Relaxed structures: PrPt4In

In PrPt4In, one In atom in 4 was replaced by Ag or Pb. All runs used one cell of 24 atoms, in which the atoms and the lattice relaxed.

PrPt4In (F-43m), spin-polarized, relaxed in PBEsol (VASP):
{"group": "F-43m", "cell": {"a": 7.572}, "sites": [["In", "4c", 0.25, 0.25, 0.25], ["Pr", "4a", 0, 0, 0], ["Pt", "16e", 0.1245, 0.1245, 0.6245]]}

Pb substituting for In in PrPt4In (F-43m), 1 in 4, spin-polarized, relaxed in PBEsol (VASP):
{"group": "P-43m", "cell": {"a": 7.588}, "sites": [["In", "3c", 0, 0.5, 0.5], ["Pb", "1a", 0, 0, 0], ["Pr", "4e", 0.2497, 0.2497, 0.7503], ["Pt", "4e", 0.3748, 0.3748, 0.3748], ["Pt", "12i", 0.1266, 0.1266, 0.3767]]}
